Relaxed structures: CaTiGe2O7

Biaxial strain was applied to CaTiGe2O7 in the (001) plane. Positive strain is tensile. Indices refer to the conventional cell of the ordered crystal (C2). The atoms and the rest of the lattice relaxed, so that the only stress is the imposed one.

CaTiGe2O7 (C2), relaxed in PBEsol (VASP):
{"group": "C2", "cell": {"a": 6.851, "b": 8.446, "c": 4.782, "beta": 100.38}, "sites": [["Ca", "2a", 0, 0.0021, 0], ["Ge", "4c", 0.2238, 0.2759, 0.4261], ["O", "2b", 0, 0.1888, 0.5], ["O", "4c", 0.1066, 0.7872, 0.259], ["O", "4c", 0.1715, 0.4526, 0.2308], ["O", "4c", 0.2189, 0.6266, 0.8025], ["Ti", "2a", 0, 0.5985, 0]]}

CaTiGe2O7 (C2), -1% biaxial strain in the (001) plane, relaxed in HSE06 (VASP):
{"group": "C2", "cell": {"a": 6.796, "b": 8.379, "c": 4.818, "beta": 100.4}, "sites": [["Ca", "2a", 0, 0.0014, 0], ["Ge", "4c", 0.2236, 0.2756, 0.4253], ["O", "2b", 0, 0.1909, 0.5], ["O", "4c", 0.1095, 0.7865, 0.2616], ["O", "4c", 0.1707, 0.4516, 0.2305], ["O", "4c", 0.2179, 0.628, 0.8021], ["Ti", "2a", 0, 0.5986, 0]]}

CaTiGe2O7 (C2), -1% biaxial strain in the (001) plane, relaxed in PBEsol (VASP):
{"group": "C2", "cell": {"a": 6.783, "b": 8.361, "c": 4.824, "beta": 100.03}, "sites": [["Ca", "2a", 0, 0.0039, 0], ["Ge", "4c", 0.2264, 0.2763, 0.4282], ["O", "2b", 0, 0.1891, 0.5], ["O", "4c", 0.1066, 0.7883, 0.2577], ["O", "4c", 0.1748, 0.4526, 0.2286], ["O", "4c", 0.2169, 0.6245, 0.7972], ["Ti", "2a", 0, 0.5976, 0]]}

CaTiGe2O7 (C2), -1% biaxial strain in the (001) plane, relaxed in r2SCAN (VASP):
{"group": "C2", "cell": {"a": 6.816, "b": 8.368, "c": 4.822, "beta": 100.01}, "sites": [["Ca", "2a", 0, 0.0049, 0], ["Ge", "4c", 0.225, 0.2761, 0.4283], ["O", "2b", 0, 0.1896, 0.5], ["O", "4c", 0.1098, 0.7878, 0.2577], ["O", "4c", 0.1744, 0.4516, 0.229], ["O", "4c", 0.2154, 0.6251, 0.7948], ["Ti", "2a", 0, 0.5986, 0]]}

CaTiGe2O7 (C2), -0.5% biaxial strain in the (001) plane, relaxed in HSE06 (VASP):
{"group": "C2", "cell": {"a": 6.83, "b": 8.421, "c": 4.798, "beta": 100.56}, "sites": [["Ca", "2a", 0, 0.0007, 0], ["Ge", "4c", 0.2224, 0.2754, 0.4243], ["O", "2b", 0, 0.1909, 0.5], ["O", "4c", 0.1095, 0.786, 0.2621], ["O", "4c", 0.1693, 0.4515, 0.2314], ["O", "4c", 0.2188, 0.6289, 0.8043], ["Ti", "2a", 0, 0.599, 0]]}

CaTiGe2O7 (C2), -0.5% biaxial strain in the (001) plane, relaxed in PBEsol (VASP):
{"group": "C2", "cell": {"a": 6.817, "b": 8.404, "c": 4.803, "beta": 100.21}, "sites": [["Ca", "2a", 0, 0.003, 0], ["Ge", "4c", 0.2251, 0.2761, 0.4271], ["O", "2b", 0, 0.1889, 0.5], ["O", "4c", 0.1066, 0.7877, 0.2584], ["O", "4c", 0.173, 0.4526, 0.2298], ["O", "4c", 0.218, 0.6257, 0.8], ["Ti", "2a", 0, 0.5981, 0]]}

CaTiGe2O7 (C2), -0.5% biaxial strain in the (001) plane, relaxed in r2SCAN (VASP):
{"group": "C2", "cell": {"a": 6.85, "b": 8.41, "c": 4.802, "beta": 100.18}, "sites": [["Ca", "2a", 0, 0.0039, 0], ["Ge", "4c", 0.2237, 0.2758, 0.4273], ["O", "2b", 0, 0.1894, 0.5], ["O", "4c", 0.1097, 0.7873, 0.2584], ["O", "4c", 0.1727, 0.4516, 0.2302], ["O", "4c", 0.2165, 0.6262, 0.7976], ["Ti", "2a", 0, 0.599, 0]]}

CaTiGe2O7 (C2), +0.5% biaxial strain in the (001) plane, relaxed in HSE06 (VASP):
{"group": "C2", "cell": {"a": 6.899, "b": 8.506, "c": 4.756, "beta": 100.91}, "sites": [["Ca", "2a", 0, 0.9991, 0], ["Ge", "4c", 0.22, 0.2751, 0.4221], ["O", "2b", 0, 0.1911, 0.5], ["O", "4c", 0.1096, 0.785, 0.2631], ["O", "4c", 0.1666, 0.4514, 0.233], ["O", "4c", 0.2205, 0.6305, 0.8086], ["Ti", "2a", 0, 0.5999, 0]]}

CaTiGe2O7 (C2), +0.5% biaxial strain in the (001) plane, relaxed in PBEsol (VASP):
{"group": "C2", "cell": {"a": 6.886, "b": 8.488, "c": 4.761, "beta": 100.56}, "sites": [["Ca", "2a", 0, 0.0013, 0], ["Ge", "4c", 0.2226, 0.2757, 0.425], ["O", "2b", 0, 0.1888, 0.5], ["O", "4c", 0.1067, 0.7867, 0.2596], ["O", "4c", 0.1699, 0.4526, 0.2318], ["O", "4c", 0.2199, 0.6276, 0.8049], ["Ti", "2a", 0, 0.599, 0]]}

CaTiGe2O7 (C2), +0.5% biaxial strain in the (001) plane, relaxed in r2SCAN (VASP):
{"group": "C2", "cell": {"a": 6.919, "b": 8.495, "c": 4.76, "beta": 100.51}, "sites": [["Ca", "2a", 0, 0.0021, 0], ["Ge", "4c", 0.2212, 0.2755, 0.4252], ["O", "2b", 0, 0.1894, 0.5], ["O", "4c", 0.1097, 0.7863, 0.2597], ["O", "4c", 0.1697, 0.4516, 0.2321], ["O", "4c", 0.2184, 0.6281, 0.8024], ["Ti", "2a", 0, 0.5998, 0]]}

CaTiGe2O7 (C2), +1% biaxial strain in the (001) plane, relaxed in HSE06 (VASP):
{"group": "C2", "cell": {"a": 6.933, "b": 8.548, "c": 4.735, "beta": 101.07}, "sites": [["Ca", "2a", 0, 0.9985, 0], ["Ge", "4c", 0.2189, 0.275, 0.421], ["O", "2b", 0, 0.1912, 0.5], ["O", "4c", 0.1097, 0.7845, 0.2636], ["O", "4c", 0.1653, 0.4514, 0.2339], ["O", "4c", 0.2213, 0.6312, 0.8105], ["Ti", "2a", 0, 0.6003, 0]]}

CaTiGe2O7 (C2), +1% biaxial strain in the (001) plane, relaxed in PBEsol (VASP):
{"group": "C2", "cell": {"a": 6.92, "b": 8.53, "c": 4.74, "beta": 100.74}, "sites": [["Ca", "2a", 0, 0.0005, 0], ["Ge", "4c", 0.2213, 0.2755, 0.4238], ["O", "2b", 0, 0.1887, 0.5], ["O", "4c", 0.1068, 0.7863, 0.2602], ["O", "4c", 0.1683, 0.4526, 0.2328], ["O", "4c", 0.2209, 0.6285, 0.8074], ["Ti", "2a", 0, 0.5995, 0]]}

CaTiGe2O7 (C2), +1% biaxial strain in the (001) plane, relaxed in r2SCAN (VASP):
{"group": "C2", "cell": {"a": 6.954, "b": 8.537, "c": 4.739, "beta": 100.67}, "sites": [["Ca", "2a", 0, 0.0013, 0], ["Ge", "4c", 0.2201, 0.2753, 0.4241], ["O", "2b", 0, 0.1894, 0.5], ["O", "4c", 0.1097, 0.7858, 0.2603], ["O", "4c", 0.1682, 0.4515, 0.2331], ["O", "4c", 0.2194, 0.629, 0.8048], ["Ti", "2a", 0, 0.6003, 0]]}

CaTiGe2O7 (C2), +1% biaxial strain in the (001) plane, other dimensions held, relaxed in HSE06 (VASP):
{"group": "C2", "cell": {"a": 6.933, "b": 8.548, "c": 4.778, "beta": 100.84}, "sites": [["Ca", "2a", 0, 0.9981, 0], ["Ge", "4c", 0.2195, 0.2751, 0.4215], ["O", "2b", 0, 0.1919, 0.5], ["O", "4c", 0.1104, 0.7845, 0.2647], ["O", "4c", 0.1651, 0.4511, 0.2328], ["O", "4c", 0.221, 0.6316, 0.8103], ["Ti", "2a", 0, 0.5996, 0]]}

CaTiGe2O7 (C2), +1% biaxial strain in the (001) plane, other dimensions held, relaxed in PBEsol (VASP):
{"group": "C2", "cell": {"a": 6.92, "b": 8.53, "c": 4.784, "beta": 100.49}, "sites": [["Ca", "2a", 0, 0, 0], ["Ge", "4c", 0.2219, 0.2756, 0.4242], ["O", "2b", 0, 0.1894, 0.5], ["O", "4c", 0.1075, 0.7862, 0.2614], ["O", "4c", 0.168, 0.4523, 0.2319], ["O", "4c", 0.2207, 0.6289, 0.8074], ["Ti", "2a", 0, 0.5988, 0]]}

CaTiGe2O7 (C2), +1% biaxial strain in the (001) plane, other dimensions held, relaxed in r2SCAN (VASP):
{"group": "C2", "cell": {"a": 6.954, "b": 8.537, "c": 4.783, "beta": 100.45}, "sites": [["Ca", "2a", 0, 0.0009, 0], ["Ge", "4c", 0.2207, 0.2754, 0.4245], ["O", "2b", 0, 0.19, 0.5], ["O", "4c", 0.1104, 0.7857, 0.2615], ["O", "4c", 0.168, 0.4513, 0.2322], ["O", "4c", 0.2192, 0.6294, 0.8048], ["Ti", "2a", 0, 0.5997, 0]]}
